Relaxed structures: PrCd2

Films of PrCd2 were cut with (10-10), (11-20) or (10-11) faces. Each has the bulk's composition, and bare surfaces. The in-plane lattice was held at the bulk's, and all atoms relaxed.

PrCd2 (P6/mmm), spin-polarized, relaxed in PBEsol (our DFT code):
{"group": "P6/mmm", "cell": {"a": 5.103, "c": 3.065}, "sites": [["Cd", "2d", "1/3", "2/3", 0.5], ["Pr", "1a", 0, 0, 0]]}

PrCd2 (P6/mmm), spin-polarized, relaxed in r2SCAN (VASP) (doubtful: it relaxed to a cell whose proportions differ from the given one's by over 8%):
{"group": "P6/mmm", "cell": {"a": 5.14, "c": 3.384}, "sites": [["Cd", "2d", "1/3", "2/3", 0.5], ["Pr", "1a", 0, 0, 0]]}

The (10-10) surface of PrCd2 (P6/mmm), 8.8 Å film, spin-polarized, relaxed in PBEsol (our DFT code):
6
Lattice="5.1025 0 0 0 3.0648 0 0 0 20.3664" pbc="T T F"
Cd 0 1.532 6.427
Pr 2.551 0 7.939
Cd 0 1.532 9.46
Cd 2.551 1.532 10.906
Pr 0 0 12.427
Cd 2.551 1.532 13.939

The (10-10) surface of PrCd2 (P6/mmm), 8.8 Å film, spin-polarized, relaxed in r2SCAN (VASP):
6
Lattice="5.1401 0 0 0 3.3837 0 0 0 20.3664" pbc="T T F"
Cd 0 1.692 6.425
Pr 2.57 0 7.932
Cd 0 1.692 9.466
Cd 2.57 1.692 10.9
Pr 0 0 12.434
Cd 2.57 1.692 13.941

The (11-20) surface of PrCd2 (P6/mmm), 10.2 Å film, spin-polarized, relaxed in PBEsol (our DFT code):
12
Lattice="3.0648 0 0 0 8.8378 0 0 0 20.6553" pbc="T T F"
Cd 1.532 1.48 6.39
Cd 1.532 7.358 6.39
Pr 0 4.419 6.607
Pr 0 0 8.969
Cd 1.532 2.948 9.089
Cd 1.532 5.889 9.089
Cd 1.532 1.471 11.567
Cd 1.532 7.367 11.567
Pr 0 4.419 11.686
Pr 0 0 14.048
Cd 1.532 2.939 14.265
Cd 1.532 5.899 14.265
